Orthorhombic BaCr2Al2O7 from first principles

The starting structure is that of BaGa2B2O7 (Cmcm), with Ga replaced by Cr, and B replaced by Al.

Method
VASP relaxed the atoms and the lattice in PBE+U, with PBE PAW potentials (O, Al, Cr_pv, Ba_sv_GW), a 520 eV cutoff, Gaussian smearing of 0.05 eV, U = 3.7 eV on Cr d and 3×3×4 k-points along the computed cell's own vectors. r2SCAN was run once at that geometry, with no U, from the same starting spins. Its potential for Cr has the 3p shell in the core. The spins are collinear and spin–orbit coupling is left out, so no moment has an orbital part. An atom's moment is the part within a sphere round it, so the atoms' moments needn't add up to the cell's. In a test, such moments on V to Ni lay typically 0.2 to 0.4 μB from measured ordered moments. In a test, a search of spin orders like the one below ended with antiparallel spins for three in four known antiferromagnets, and with parallel ones for seven in eight ferromagnets.

Computing times, on virtual CPUs of a shared server
Method | k-points | Work | Runs | Total CPU time
PBE+U (VASP) | 3×3×4 | 1 cell of 24 atoms, relaxed | 4 | 94 min
r2SCAN (VASP) | 3×3×4 | 1 cell of 24 atoms, fixed geometry | 1 | 52 min
A total includes any relaxation, mostly from another method's geometry, and further runs for band edges, spin states, other properties or references, whose cells and meshes can differ.

A machine-learned potential finds that the relaxed structure, once disturbed, distorts and gains about 179 meV per atom or more. The atoms moved far, or the cell changed much in shape, as it relaxed. So its bonds may not be those of the starting structure. The PBE+U formation energy is against the pure elements, each relaxed by the same method but with no U on Cr. It includes the fitted corrections of Wang et al. (2021) that the Materials Project uses: −0.687 eV for each O and −1.999 eV for each Cr. In a test on known compounds, such values lay typically 0.05 eV per atom from measured enthalpies, and over 0.18 in one case of ten. It doesn't show whether the crystal is stable against other compounds.

Structure
The crystal is orthorhombic (Cmcm). Its 24-atom cell in POSCAR format:
BaCr2Al2O7
1.0
7.2417 -4.0281 0
7.2417 4.0281 0
0 0 5.3801
O Al Cr Ba
14 4 4 2
Direct
0.8546 0.8546 0.5
0.7195 0.2805 0.25
0.1454 0.1454 0
0.516 0.7165 0.25
0.1454 0.1454 0.5
0.8546 0.8546 0
0.2805 0.7195 0.75
0.529 0.9005 0.75
0.484 0.2835 0.75
0.9005 0.529 0.25
0.471 0.0995 0.25
0.2835 0.484 0.25
0.7165 0.516 0.75
0.0995 0.471 0.75
0.2833 0.5085 0.75
0.7167 0.4915 0.25
0.5085 0.2833 0.25
0.4915 0.7167 0.75
0.6989 0.8381 0.25
0.8381 0.6989 0.75
0.1619 0.3011 0.25
0.3011 0.1619 0.75
0.1454 0.8546 0.25
0.8546 0.1454 0.75

Spin moments in μB, in the same order of atoms:
PBE+U: −0.06 0.00 −0.06 0.00 −0.06 −0.06 0.00 −0.01 0.00 −0.01 −0.01 0.00 0.00 −0.01 0.00 0.00 0.00 0.00 2.96 2.96 2.96 2.96 0.00 0.00
r2SCAN: −0.03 0.00 −0.03 0.01 −0.03 −0.03 0.00 0.01 0.01 0.01 0.01 0.01 0.01 0.01 0.00 0.00 0.00 0.00 2.89 2.89 2.89 2.89 0.00 0.00

Results
Net spin moment of the 24-atom cell: PBE+U gives 12.00 μB, r2SCAN gives 11.99 μB
Formation energy: PBE+U gives −2.588 eV/atom
Volume: PBE+U gives 13.08 Å³ per atom

In PBE+U the state given has parallel spins, and a gap at the computed k-points. Its spins started with sizes of 4 μB on Cr. The crystal was first relaxed from a start with parallel spins, and two other patterns of signs were then tried at that geometry. The first state is the one given. The nearest other had antiparallel spins that cancel, and lay 17 meV per atom of Cr above it. An order that wasn't tried may lie lower. The relaxation kept the symmetry of the atoms and their starting spins. Any distortions of under 0.02 Å were then averaged out.